Relaxed structures: Zr2TiPtSi4

One point defect at a time was put into Zr2TiPtSi4: Si vacancy (next to 2 Pt, 2 Si, 2 Ti and 3 Zr); Pt-on-Si antisite (next to 2 Pt, 3 Si, 1 Ti and 4 Zr); Zr vacancy (14-fold site). The perfect cell has 32 atoms. Its lattice was held, and the atoms relaxed.

A neutral Si vacancy (next to 2 Pt, 2 Si, 2 Ti and 3 Zr) in Zr2TiPtSi4 (Pm), 32-atom cell, relaxed in r2SCAN (VASP):
31
Lattice="-4.8675 0 -6.2014 5.6096 0 -6.773 5.2385 -7.6152 -0.2858" pbc="T T T"
Zr 1.274 -1.862 -11.768
Zr 3.967 -3.822 -11.057
Si 6.666 -7.578 -9.946
Si 1.304 -3.884 -9.731
Si 5.132 -5.711 -9.48
Si -0.023 -1.9 -9.238
Pt 2.75 -1.973 -9.058
Pt 2.715 -5.711 -8.944
Ti 4.784 -3.803 -7.854
Ti 4.727 -0.028 -7.878
Ti -0.512 -3.78 -7.592
Ti -0.455 -0.005 -7.568
Si 7.333 -3.795 -7.337
Si 2.091 -7.571 -7.123
Si 2.091 -3.852 -7.123
Si 2.095 -0.013 -7.052
Si 8.831 -5.711 -6.862
Si 3.613 -5.711 -6.474
Si 3.554 -1.93 -6.505
Si -1.685 -1.878 -6.22
Zr 6.162 -5.711 -5.574
Zr 0.892 -5.711 -5.253
Zr 0.903 -1.945 -5.281
Zr 8.834 -7.601 -4.856
Zr 3.607 -7.583 -4.536
Zr 3.607 -3.84 -4.536
Si 6.172 -7.539 -3.53
Si 1.057 -3.845 -3.173
Si -0.394 -1.908 -2.75
Pt 2.602 -5.711 -2.579
Pt 2.379 -1.835 -2.57

A neutral Si vacancy (next to 2 Pt, 2 Si, 2 Ti and 3 Zr) in Zr2TiPtSi4 (Pm), 32-atom cell, relaxed in PBE (VASP):
31
Lattice="-4.8591 0 -6.1868 5.6636 0 -6.807 5.2613 -7.66 -0.3101" pbc="T T T"
Zr 1.334 -1.875 -11.791
Zr 4.038 -3.848 -11.08
Si 6.757 -7.62 -9.996
Si 1.356 -3.914 -9.758
Si 5.216 -5.745 -9.505
Si 0.042 -1.91 -9.241
Pt 2.819 -1.992 -9.102
Pt 2.777 -5.745 -8.979
Ti 4.826 -3.825 -7.878
Ti 4.766 -0.023 -7.908
Ti -0.495 -3.807 -7.597
Ti -0.435 -0.005 -7.568
Si 7.368 -3.824 -7.357
Si 2.108 -7.618 -7.127
Si 2.108 -3.872 -7.127
Si 2.106 -0.006 -7.047
Si 8.886 -5.745 -6.905
Si 3.649 -5.745 -6.494
Si 3.591 -1.932 -6.531
Si -1.67 -1.898 -6.221
Zr 6.209 -5.745 -5.611
Zr 0.923 -5.745 -5.266
Zr 0.931 -1.955 -5.294
Zr 8.897 -7.642 -4.893
Zr 3.647 -7.639 -4.565
Zr 3.647 -3.851 -4.565
Si 6.215 -7.576 -3.572
Si 1.094 -3.87 -3.189
Si -0.361 -1.92 -2.744
Pt 2.661 -5.745 -2.628
Pt 2.417 -1.838 -2.605

A neutral Pt-on-Si antisite (next to 2 Pt, 3 Si, 1 Ti and 4 Zr) in Zr2TiPtSi4 (Pm), 32-atom cell, relaxed in r2SCAN (VASP):
32
Lattice="-4.8675 0 -6.2014 5.6096 0 -6.773 5.2385 -7.6152 -0.2858" pbc="T T T"
Zr 1.255 -1.936 -11.788
Zr 3.987 -3.846 -11.054
Si 1.395 -3.8 -9.765
Pt 1.279 0 -9.677
Si 5.164 -5.729 -9.497
Si -0.075 -1.887 -9.211
Pt 2.73 -5.755 -8.961
Pt 2.895 -2.052 -8.956
Ti 4.798 -3.825 -7.84
Ti -0.44 -3.791 -7.554
Ti -0.535 0 -7.484
Si 7.37 -3.842 -7.375
Si 2.098 0 -7.239
Si 2.132 -3.773 -7.089
Si 8.815 -5.717 -6.805
Si -3.128 0 -6.764
Si 3.57 -5.695 -6.474
Si 3.577 -1.898 -6.519
Si -1.669 -1.92 -6.189
Zr 6.133 -5.722 -5.584
Zr 0.884 -5.679 -5.301
Zr 0.895 -1.893 -5.298
Zr 3.616 -3.769 -4.567
Zr 3.507 0 -4.648
Zr -1.706 0 -4.222
Si 1.024 -3.815 -3.278
Si 0.999 0 -3.328
Si 4.874 -5.703 -3.028
Si -0.365 -1.913 -2.742
Pt 2.524 -5.564 -2.469
Pt 2.359 -1.86 -2.473
Ti -0.834 0 -1.07

A neutral Pt-on-Si antisite (next to 2 Pt, 3 Si, 1 Ti and 4 Zr) in Zr2TiPtSi4 (Pm), 32-atom cell, relaxed in PBE (VASP):
32
Lattice="-4.8591 0 -6.1868 5.6636 0 -6.807 5.2613 -7.66 -0.3101" pbc="T T T"
Zr 1.317 -1.954 -11.8
Zr 4.061 -3.862 -11.082
Si 1.457 -3.838 -9.795
Pt 1.347 0 -9.685
Si 5.272 -5.753 -9.524
Si 0.011 -1.907 -9.214
Pt 2.83 -5.789 -9.055
Pt 2.955 -2.072 -8.997
Ti 4.831 -3.849 -7.859
Ti 4.798 0 -7.871
Ti -0.43 -3.811 -7.549
Ti -0.529 0 -7.494
Si 7.402 -3.864 -7.398
Si 2.104 0 -7.224
Si 2.14 -3.796 -7.088
Si 8.871 -5.748 -6.844
Si -3.154 0 -6.752
Si 3.588 -5.734 -6.503
Si 3.61 -1.912 -6.534
Si -1.674 -1.926 -6.193
Zr 6.178 -5.764 -5.627
Zr 0.914 -5.706 -5.303
Zr 0.917 -1.896 -5.317
Zr 3.562 0 -4.661
Zr 3.658 -3.798 -4.585
Zr -1.691 0 -4.209
Si 1.054 -3.822 -3.298
Si 1.034 0 -3.334
Si 4.927 -5.739 -3.037
Si -0.335 -1.921 -2.727
Pt 2.428 -1.871 -2.558
Pt 2.553 -5.588 -2.5

A neutral Zr vacancy (14-fold site) in Zr2TiPtSi4 (Pm), 32-atom cell, relaxed in r2SCAN (VASP):
31
Lattice="-4.8675 0 -6.2014 5.6096 0 -6.773 5.2385 -7.6152 -0.2858" pbc="T T T"
Zr 1.286 -1.94 -11.797
Zr 3.966 -3.761 -11.023
Si 6.63 -7.556 -10.297
Si 1.39 -3.838 -9.737
Si 5.14 -5.711 -9.599
Si -0.015 -1.904 -9.204
Pt 7.702 -5.711 -9.05
Pt 2.758 -5.711 -8.928
Pt 2.681 -1.865 -8.945
Ti 4.823 -3.806 -7.852
Ti -0.474 -3.81 -7.566
Ti -0.415 -0.001 -7.567
Si 7.415 -3.808 -7.325
Si 2.137 -3.803 -7.112
Si 2.176 0 -7.039
Si -3.102 -0.004 -6.827
Si 8.972 -5.711 -6.723
Si 3.615 -5.711 -6.499
Si 3.609 -1.916 -6.509
Si -1.63 -1.891 -6.224
Zr 6.183 -5.711 -5.572
Zr 0.914 -1.868 -5.309
Zr 3.603 -3.804 -4.546
Zr 3.595 -0.046 -4.536
Zr -1.635 -0.004 -4.261
Si 6.258 -7.584 -3.536
Si 1.02 -3.867 -3.524
Si 4.642 -5.711 -2.974
Si -0.386 -1.904 -2.717
Pt 2.31 -1.942 -2.458
Ti 4.394 -7.612 -1.365

A neutral Zr vacancy (14-fold site) in Zr2TiPtSi4 (Pm), 32-atom cell, relaxed in PBE (VASP):
31
Lattice="-4.8591 0 -6.1868 5.6636 0 -6.807 5.2613 -7.66 -0.3101" pbc="T T T"
Zr 1.343 -1.953 -11.824
Zr 4.035 -3.784 -11.044
Si 6.714 -7.578 -10.376
Si 1.453 -3.85 -9.781
Si 5.212 -5.745 -9.609
Pt 7.838 -5.745 -9.152
Si 0.051 -1.904 -9.2
Pt 2.794 -5.745 -8.959
Pt 2.738 -1.867 -8.983
Ti 4.839 -3.829 -7.868
Ti 4.808 0 -7.877
Ti -0.453 -3.83 -7.567
Ti -0.422 -0.001 -7.558
Si 7.456 -7.648 -7.388
Si 7.456 -3.842 -7.388
Si 2.152 -3.829 -7.093
Si 9.04 -5.745 -6.76
Si -3.109 -0.001 -6.783
Si 3.653 -5.745 -6.5
Si 3.638 -1.921 -6.523
Si -1.623 -1.909 -6.213
Zr 6.237 -5.745 -5.618
Zr 0.94 -1.877 -5.327
Zr 3.65 -3.818 -4.557
Zr 3.632 -0.046 -4.547
Zr -1.611 -0.012 -4.247
Si 6.312 -7.64 -3.594
Si 1.05 -3.912 -3.569
Si 4.732 -5.745 -2.999
Si -0.351 -1.926 -2.703
Pt 2.335 -1.963 -2.486
